Relaxed structures: CaRhSi

In CaRhSi, one Si atom in 8 was replaced by Ni, As or In. All runs used one cell of 24 atoms, in which the atoms and the lattice relaxed.

CaRhSi (P4/nmm), relaxed in r2SCAN+rVV10:
{"group": "P4/nmm", "origin": 2, "cell": {"a": 4.1, "c": 6.894}, "sites": [["Ca", "2c", 0.25, 0.25, 0.3317], ["Rh", "2a", 0.25, 0.75, 0], ["Si", "2c", 0.25, 0.25, 0.8151]]}

CaRhSi (P4/nmm), relaxed in HSE06:
{"group": "P4/nmm", "origin": 2, "cell": {"a": 4.087, "c": 7.044}, "sites": [["Ca", "2c", 0.25, 0.25, 0.3302], ["Rh", "2a", 0.25, 0.75, 0], ["Si", "2c", 0.25, 0.25, 0.8213]]}

Ni substituting for Si in CaRhSi (P4/nmm), 1 in 8, relaxed in r2SCAN:
{"group": "I4mm", "cell": {"a": 8.259, "c": 13.797}, "sites": [["Ca", "2a", 0, 0, 0.1683], ["Ca", "2a", 0, 0, 0.6667], ["Ca", "4b", 0, 0.5, 0.1633], ["Ca", "8c", 0.2414, 0.2414, 0.3371], ["Ni", "2a", 0, 0, 0.3891], ["Rh", "8d", 0, 0.2475, 0], ["Rh", "8d", 0, 0.2498, 0.5021], ["Si", "2a", 0, 0, 0.9071], ["Si", "4b", 0, 0.5, 0.4143], ["Si", "8c", 0.2494, 0.2494, 0.5893]]}

Ni substituting for Si in CaRhSi (P4/nmm), 1 in 8, relaxed in PBEsol:
{"group": "I4mm", "cell": {"a": 8.186, "c": 13.738}, "sites": [["Ca", "2a", 0, 0, 0.1695], ["Ca", "2a", 0, 0, 0.6675], ["Ca", "4b", 0, 0.5, 0.1644], ["Ca", "8c", 0.2421, 0.2421, 0.3361], ["Ni", "2a", 0, 0, 0.3879], ["Rh", "8d", 0, 0.2476, 0.0004], ["Rh", "8d", 0, 0.2486, 0.5014], ["Si", "2a", 0, 0, 0.9067], ["Si", "4b", 0, 0.5, 0.4133], ["Si", "8c", 0.2492, 0.2492, 0.5904]]}

Ni substituting for Si in CaRhSi (P4/nmm), 1 in 8, relaxed in r2SCAN+rVV10:
{"group": "I4mm", "cell": {"a": 8.235, "c": 13.707}, "sites": [["Ca", "2a", 0, 0, 0.1689], ["Ca", "2a", 0, 0, 0.6672], ["Ca", "4b", 0, 0.5, 0.1641], ["Ca", "8c", 0.2417, 0.2417, 0.3364], ["Ni", "2a", 0, 0, 0.3888], ["Rh", "8d", 0, 0.2476, 0], ["Rh", "8d", 0, 0.2495, 0.5019], ["Si", "2a", 0, 0, 0.9065], ["Si", "4b", 0, 0.5, 0.4134], ["Si", "8c", 0.2494, 0.2494, 0.5901]]}

Ni substituting for Si in CaRhSi (P4/nmm), 1 in 8, relaxed in HSE06:
{"group": "I4mm", "cell": {"a": 8.236, "c": 13.903}, "sites": [["Ca", "2a", 0, 0, 0.1683], ["Ca", "2a", 0, 0, 0.6668], ["Ca", "4b", 0, 0.5, 0.1637], ["Ca", "8c", 0.2413, 0.2413, 0.3375], ["Ni", "2a", 0, 0, 0.3862], ["Rh", "8d", 0, 0.2472, 0.0001], ["Rh", "8d", 0, 0.251, 0.5025], ["Si", "2a", 0, 0, 0.909], ["Si", "4b", 0, 0.5, 0.4167], ["Si", "8c", 0.2493, 0.2493, 0.587]]}

As substituting for Si in CaRhSi (P4/nmm), 1 in 8, relaxed in r2SCAN:
{"group": "I4mm", "cell": {"a": 8.211, "c": 13.991}, "sites": [["As", "2a", 0, 0, 0.3866], ["Ca", "2a", 0, 0, 0.1655], ["Ca", "2a", 0, 0, 0.6672], ["Ca", "4b", 0, 0.5, 0.1624], ["Ca", "8c", 0.2496, 0.2496, 0.836], ["Rh", "8d", 0, 0.2476, 0.5014], ["Rh", "8d", 0, 0.2489, 0.0006], ["Si", "2a", 0, 0, 0.9089], ["Si", "4b", 0, 0.5, 0.4139], ["Si", "8c", 0.25, 0.25, 0.0919]]}

As substituting for Si in CaRhSi (P4/nmm), 1 in 8, relaxed in PBEsol:
{"group": "I4mm", "cell": {"a": 8.135, "c": 13.939}, "sites": [["As", "2a", 0, 0, 0.39], ["Ca", "2a", 0, 0, 0.1663], ["Ca", "2a", 0, 0, 0.6678], ["Ca", "4b", 0, 0.5, 0.1643], ["Ca", "8c", 0.2489, 0.2489, 0.8346], ["Rh", "8d", 0, 0.2477, 0.5007], ["Rh", "8d", 0, 0.2493, 0.0008], ["Si", "2a", 0, 0, 0.9085], ["Si", "4b", 0, 0.5, 0.4116], ["Si", "8c", 0.2498, 0.2498, 0.5927]]}

As substituting for Si in CaRhSi (P4/nmm), 1 in 8, relaxed in r2SCAN+rVV10:
{"group": "I4mm", "cell": {"a": 8.191, "c": 13.877}, "sites": [["As", "2a", 0, 0, 0.387], ["Ca", "2a", 0, 0, 0.1658], ["Ca", "2a", 0, 0, 0.6677], ["Ca", "4b", 0, 0.5, 0.1634], ["Ca", "8c", 0.2497, 0.2497, 0.8352], ["Rh", "8d", 0, 0.2477, 0.5013], ["Rh", "8d", 0, 0.249, 0.0005], ["Si", "2a", 0, 0, 0.9081], ["Si", "4b", 0, 0.5, 0.4125], ["Si", "8c", 0.2499, 0.2499, 0.0928]]}

As substituting for Si in CaRhSi (P4/nmm), 1 in 8, relaxed in HSE06:
{"group": "I4mm", "cell": {"a": 8.147, "c": 14.353}, "sites": [["As", "2a", 0, 0, 0.3887], ["Ca", "2a", 0, 0, 0.1659], ["Ca", "2a", 0, 0, 0.6664], ["Ca", "4b", 0, 0.5, 0.161], ["Ca", "8c", 0.2488, 0.2488, 0.8367], ["Rh", "8d", 0, 0.2469, 0.5008], ["Rh", "8d", 0, 0.2485, 0.001], ["Si", "2a", 0, 0, 0.912], ["Si", "4b", 0, 0.5, 0.4179], ["Si", "8c", 0.2495, 0.2495, 0.5887]]}

In substituting for Si in CaRhSi (P4/nmm), 1 in 8, relaxed in r2SCAN:
{"group": "I4mm", "cell": {"a": 8.308, "c": 13.984}, "sites": [["Ca", "2a", 0, 0, 0.1585], ["Ca", "2a", 0, 0, 0.6611], ["Ca", "4b", 0, 0.5, 0.1653], ["Ca", "8c", 0.2421, 0.2421, 0.836], ["In", "2a", 0, 0, 0.3869], ["Rh", "8d", 0, 0.2495, 0.0015], ["Rh", "8d", 0, 0.257, 0.5042], ["Si", "2a", 0, 0, 0.9126], ["Si", "4b", 0, 0.5, 0.4115], ["Si", "8c", 0.2492, 0.2492, 0.5901]]}

In substituting for Si in CaRhSi (P4/nmm), 1 in 8, relaxed in PBEsol:
{"group": "I4mm", "cell": {"a": 8.237, "c": 13.916}, "sites": [["Ca", "2a", 0, 0, 0.1591], ["Ca", "2a", 0, 0, 0.6624], ["Ca", "4b", 0, 0.5, 0.1662], ["Ca", "8c", 0.2419, 0.2419, 0.835], ["In", "2a", 0, 0, 0.3856], ["Rh", "8d", 0, 0.2496, 0.0015], ["Rh", "8d", 0, 0.2561, 0.5042], ["Si", "2a", 0, 0, 0.9119], ["Si", "4b", 0, 0.5, 0.4109], ["Si", "8c", 0.2493, 0.2493, 0.5911]]}

In substituting for Si in CaRhSi (P4/nmm), 1 in 8, relaxed in r2SCAN+rVV10:
{"group": "I4mm", "cell": {"a": 8.286, "c": 13.888}, "sites": [["Ca", "2a", 0, 0, 0.1586], ["Ca", "2a", 0, 0, 0.662], ["Ca", "4b", 0, 0.5, 0.1661], ["Ca", "8c", 0.2424, 0.2424, 0.8353], ["In", "2a", 0, 0, 0.3867], ["Rh", "8d", 0, 0.2495, 0.0014], ["Rh", "8d", 0, 0.2569, 0.5043], ["Si", "2a", 0, 0, 0.9117], ["Si", "4b", 0, 0.5, 0.4107], ["Si", "8c", 0.2493, 0.2493, 0.591]]}

In substituting for Si in CaRhSi (P4/nmm), 1 in 8, relaxed in HSE06:
{"group": "I4mm", "cell": {"a": 8.277, "c": 14.116}, "sites": [["Ca", "2a", 0, 0, 0.1593], ["Ca", "2a", 0, 0, 0.6608], ["Ca", "4b", 0, 0.5, 0.1653], ["Ca", "8c", 0.2412, 0.2412, 0.8359], ["In", "2a", 0, 0, 0.3879], ["Rh", "8d", 0, 0.2493, 0.0017], ["Rh", "8d", 0, 0.2569, 0.5042], ["Si", "2a", 0, 0, 0.9149], ["Si", "4b", 0, 0.5, 0.4138], ["Si", "8c", 0.2491, 0.2491, 0.5879]]}
